Relaxed structures: ScHf4Ti

Biaxial strain was applied to ScHf4Ti in the (100) plane. Positive strain is tensile. Indices refer to the conventional cell of the ordered crystal (Amm2). On the hexagonal axes of the simpler crystal in which Hf and Ti aren't told apart, (100) is of the type {0001}. The atoms and the rest of the lattice relaxed, so that the only stress is the imposed one.

ScHf4Ti (Amm2), relaxed in MS2 (VASP):
{"group": "Amm2", "cell": {"a": 4.92, "b": 9.438, "c": 5.452}, "sites": [["Hf", "4d", 0, 0.1631, 0.5042], ["Hf", "4e", 0.5, 0.1703, 0.17], ["Sc", "2a", 0, 0, 0.9939], ["Ti", "2b", 0.5, 0, 0.6578]]}

ScHf4Ti (Amm2), relaxed in TM (VASP):
{"group": "Amm2", "cell": {"a": 4.944, "b": 9.453, "c": 5.463}, "sites": [["Hf", "4d", 0, 0.1629, 0.5044], ["Hf", "4e", 0.5, 0.1695, 0.1695], ["Sc", "2a", 0, 0, 0.9928], ["Ti", "2b", 0.5, 0, 0.6596]]}

ScHf4Ti (Amm2), -2.4% biaxial strain in the (100) plane, relaxed in r2SCAN (our DFT code):
{"group": "Amm2", "cell": {"a": 5.052, "b": 9.295, "c": 5.369}, "sites": [["Hf", "4d", 0, 0.163, 0.5048], ["Hf", "4e", 0.5, 0.1691, 0.1685], ["Sc", "2a", 0, 0, 0.9935], ["Ti", "2b", 0.5, 0, 0.66]]}

ScHf4Ti (Amm2), -2.4% biaxial strain in the (100) plane, relaxed in PBEsol (our DFT code):
{"group": "Amm2", "cell": {"a": 5.005, "b": 9.171, "c": 5.303}, "sites": [["Hf", "4d", 0, 0.1632, 0.5044], ["Hf", "4e", 0.5, 0.1692, 0.1689], ["Sc", "2a", 0, 0, 0.9938], ["Ti", "2b", 0.5, 0, 0.6596]]}

ScHf4Ti (Amm2), -2.4% biaxial strain in the (100) plane, relaxed in TM (VASP):
{"group": "Amm2", "cell": {"a": 5.028, "b": 9.226, "c": 5.332}, "sites": [["Hf", "4d", 0, 0.1633, 0.504], ["Hf", "4e", 0.5, 0.1691, 0.1689], ["Sc", "2a", 0, 0, 0.9936], ["Ti", "2b", 0.5, 0, 0.6606]]}

ScHf4Ti (Amm2), -2.4% biaxial strain in the (100) plane, relaxed in HSE06 (our DFT code):
{"group": "Amm2", "cell": {"a": 5.076, "b": 9.342, "c": 5.392}, "sites": [["Hf", "4d", 0, 0.1627, 0.505], ["Hf", "4e", 0.5, 0.1683, 0.1678], ["Sc", "2a", 0, 0, 0.9929], ["Ti", "2b", 0.5, 0, 0.6615]]}

ScHf4Ti (Amm2), -1.2% biaxial strain in the (100) plane, relaxed in r2SCAN (our DFT code):
{"group": "Amm2", "cell": {"a": 5.01, "b": 9.41, "c": 5.435}, "sites": [["Hf", "4d", 0, 0.1628, 0.5049], ["Hf", "4e", 0.5, 0.1693, 0.1688], ["Sc", "2a", 0, 0, 0.9931], ["Ti", "2b", 0.5, 0, 0.6596]]}

ScHf4Ti (Amm2), -1.2% biaxial strain in the (100) plane, relaxed in PBEsol (our DFT code):
{"group": "Amm2", "cell": {"a": 4.958, "b": 9.284, "c": 5.368}, "sites": [["Hf", "4d", 0, 0.163, 0.5046], ["Hf", "4e", 0.5, 0.1694, 0.1691], ["Sc", "2a", 0, 0, 0.9934], ["Ti", "2b", 0.5, 0, 0.6591]]}

ScHf4Ti (Amm2), -1.2% biaxial strain in the (100) plane, relaxed in TM (VASP):
{"group": "Amm2", "cell": {"a": 4.985, "b": 9.339, "c": 5.398}, "sites": [["Hf", "4d", 0, 0.1631, 0.5043], ["Hf", "4e", 0.5, 0.1693, 0.1691], ["Sc", "2a", 0, 0, 0.9934], ["Ti", "2b", 0.5, 0, 0.6599]]}

ScHf4Ti (Amm2), -1.2% biaxial strain in the (100) plane, relaxed in HSE06 (our DFT code):
{"group": "Amm2", "cell": {"a": 5.037, "b": 9.457, "c": 5.458}, "sites": [["Hf", "4d", 0, 0.1625, 0.5052], ["Hf", "4e", 0.5, 0.1684, 0.1681], ["Sc", "2a", 0, 0, 0.9923], ["Ti", "2b", 0.5, 0, 0.6613]]}

ScHf4Ti (Amm2), +1.2% biaxial strain in the (100) plane, relaxed in r2SCAN (our DFT code):
{"group": "Amm2", "cell": {"a": 4.929, "b": 9.638, "c": 5.567}, "sites": [["Hf", "4d", 0, 0.1623, 0.5053], ["Hf", "4e", 0.5, 0.1697, 0.1695], ["Sc", "2a", 0, 0, 0.9921], ["Ti", "2b", 0.5, 0, 0.6584]]}

ScHf4Ti (Amm2), +1.2% biaxial strain in the (100) plane, relaxed in PBEsol (our DFT code):
{"group": "Amm2", "cell": {"a": 4.877, "b": 9.509, "c": 5.498}, "sites": [["Hf", "4d", 0, 0.1623, 0.5051], ["Hf", "4e", 0.5, 0.1699, 0.1697], ["Sc", "2a", 0, 0, 0.9923], ["Ti", "2b", 0.5, 0, 0.658]]}

ScHf4Ti (Amm2), +1.2% biaxial strain in the (100) plane, relaxed in TM (VASP):
{"group": "Amm2", "cell": {"a": 4.906, "b": 9.566, "c": 5.529}, "sites": [["Hf", "4d", 0, 0.1626, 0.5047], ["Hf", "4e", 0.5, 0.1698, 0.1697], ["Sc", "2a", 0, 0, 0.9925], ["Ti", "2b", 0.5, 0, 0.6587]]}

ScHf4Ti (Amm2), +1.2% biaxial strain in the (100) plane, relaxed in HSE06 (our DFT code):
{"group": "Amm2", "cell": {"a": 4.955, "b": 9.687, "c": 5.59}, "sites": [["Hf", "4d", 0, 0.1619, 0.5056], ["Hf", "4e", 0.5, 0.1687, 0.1686], ["Sc", "2a", 0, 0, 0.991], ["Ti", "2b", 0.5, 0, 0.6607]]}

ScHf4Ti (Amm2), +2.4% biaxial strain in the (100) plane, relaxed in r2SCAN (our DFT code):
{"group": "Amm2", "cell": {"a": 4.893, "b": 9.753, "c": 5.633}, "sites": [["Hf", "4d", 0, 0.1619, 0.5055], ["Hf", "4e", 0.5, 0.1699, 0.1698], ["Sc", "2a", 0, 0, 0.9915], ["Ti", "2b", 0.5, 0, 0.6578]]}

ScHf4Ti (Amm2), +2.4% biaxial strain in the (100) plane, relaxed in PBEsol (our DFT code):
{"group": "Amm2", "cell": {"a": 4.839, "b": 9.622, "c": 5.564}, "sites": [["Hf", "4d", 0, 0.1619, 0.5055], ["Hf", "4e", 0.5, 0.1702, 0.1701], ["Sc", "2a", 0, 0, 0.9916], ["Ti", "2b", 0.5, 0, 0.6574]]}

ScHf4Ti (Amm2), +2.4% biaxial strain in the (100) plane, relaxed in MS2 (VASP):
{"group": "Amm2", "cell": {"a": 4.848, "b": 9.664, "c": 5.583}, "sites": [["Hf", "4d", 0, 0.1624, 0.5038], ["Hf", "4e", 0.5, 0.1707, 0.171], ["Sc", "2a", 0, 0, 0.9909], ["Ti", "2b", 0.5, 0, 0.6595]]}

ScHf4Ti (Amm2), +2.4% biaxial strain in the (100) plane, relaxed in TM (VASP):
{"group": "Amm2", "cell": {"a": 4.87, "b": 9.679, "c": 5.595}, "sites": [["Hf", "4d", 0, 0.1623, 0.505], ["Hf", "4e", 0.5, 0.17, 0.1701], ["Sc", "2a", 0, 0, 0.992], ["Ti", "2b", 0.5, 0, 0.6579]]}

ScHf4Ti (Amm2), +2.4% biaxial strain in the (100) plane, relaxed in HSE06 (our DFT code):
{"group": "Amm2", "cell": {"a": 4.915, "b": 9.802, "c": 5.657}, "sites": [["Hf", "4d", 0, 0.1614, 0.5059], ["Hf", "4e", 0.5, 0.1688, 0.1688], ["Sc", "2a", 0, 0, 0.9903], ["Ti", "2b", 0.5, 0, 0.6602]]}

ScHf4Ti (Amm2), +2.4% biaxial strain in the (100) plane, other dimensions held, relaxed in r2SCAN (our DFT code):
{"group": "Amm2", "cell": {"a": 4.969, "b": 9.753, "c": 5.633}, "sites": [["Hf", "4d", 0, 0.1623, 0.5052], ["Hf", "4e", 0.5, 0.1701, 0.1701], ["Sc", "2a", 0, 0, 0.992], ["Ti", "2b", 0.5, 0, 0.6575]]}

ScHf4Ti (Amm2), +2.4% biaxial strain in the (100) plane, other dimensions held, relaxed in PBEsol (our DFT code):
{"group": "Amm2", "cell": {"a": 4.916, "b": 9.622, "c": 5.564}, "sites": [["Hf", "4d", 0, 0.1623, 0.505], ["Hf", "4e", 0.5, 0.1703, 0.1704], ["Sc", "2a", 0, 0, 0.9922], ["Ti", "2b", 0.5, 0, 0.6569]]}

ScHf4Ti (Amm2), +2.4% biaxial strain in the (100) plane, other dimensions held, relaxed in HSE06 (our DFT code):
{"group": "Amm2", "cell": {"a": 4.996, "b": 9.802, "c": 5.657}, "sites": [["Hf", "4d", 0, 0.1618, 0.5056], ["Hf", "4e", 0.5, 0.169, 0.1691], ["Sc", "2a", 0, 0, 0.9908], ["Ti", "2b", 0.5, 0, 0.6599]]}
